YAgTeSe (Cmm2)

YAgTeSe was modelled from YAgSe2 (P-421m) by replacing 50% of the Se by Te in an ordered pattern.

The geometry is from r2SCAN (our DFT code, 500 eV cutoff) under symmetry constraints. Single-point runs followed with the hybrid HSE06 (VASP). Values from PBEsol (our DFT code) follow a separate relaxation.

Computing times, on virtual CPUs of a shared AMD EPYC server
Method | k-points | One run
r2SCAN (our DFT code) | 4×4×6 | 64 s on 1 CPU
PBEsol (our DFT code) | 4×4×6 | 46 s on 1 CPU
r2SCAN+D3(BJ)-ATM (our DFT code) | 4×4×6 | 38 s on 1 CPU
TASK (VASP) | 4×4×6 | not given
PBE0 (VASP) | 2×2×3 | not given
HSE06 (VASP) | 2×2×3 | not given
One run is the wall time to compute the 8-atom cell from scratch, at fixed geometry with those k-points, plus any analysis of its bands, orbitals and charges, which differs between methods.

Spin-orbit coupling is left out of the properties listed below, though the crystal holds Te.

data_YAgTeSe
_symmetry_space_group_name_H-M 'Cmm2'
_symmetry_Int_Tables_number 35
_cell_length_a 9.458
_cell_length_b 10.372
_cell_length_c 4.423
_cell_angle_alpha 90
_cell_angle_beta 90
_cell_angle_gamma 90
loop_
_atom_site_label
_atom_site_fract_x
_atom_site_fract_y
_atom_site_fract_z
Te1 0 0.206 0.2926
Se1 0.3011 0 0.7347
Y1 0 0 0.7992
Y2 0 0.5 0.2223
Ag1 0.25 0.25 0.9619

Ag has 2 Se at 2.82 and 2 Te at 2.82 Å.

Property | Method and value
Band gap (eV) | r2SCAN gives 0.99, HSE06 gives 1.41, PBEsol gives 0.71
Formation energy (eV/atom) | r2SCAN gives −1.264, PBEsol gives −1.060
Volume per atom (Å³) | r2SCAN gives 27.12, PBEsol gives 25.68
Bulk modulus (GPa) | PBEsol gives 51
Harmonic-mean electron mass (m_e) | r2SCAN gives 0.409, PBEsol gives 0.400
Harmonic-mean hole mass (m_e) | r2SCAN gives 0.48, PBEsol gives 0.42

In r2SCAN the gap is direct; the valence edge is mainly Se p and Te p; the conduction edge is mainly Y d and Ag s. PBE0 typically makes a semiconductor's gap 0.5 eV too wide. The hybrid PBE0 in the program VASP disagrees on the band gap, giving 2.08 eV.

At 0 K, r2SCAN finds no imaginary vibration at the zone centre. Its r2SCAN energy of mixing from YAgSe2 and YAgTe2 in the P-421m structure is +11 meV/atom.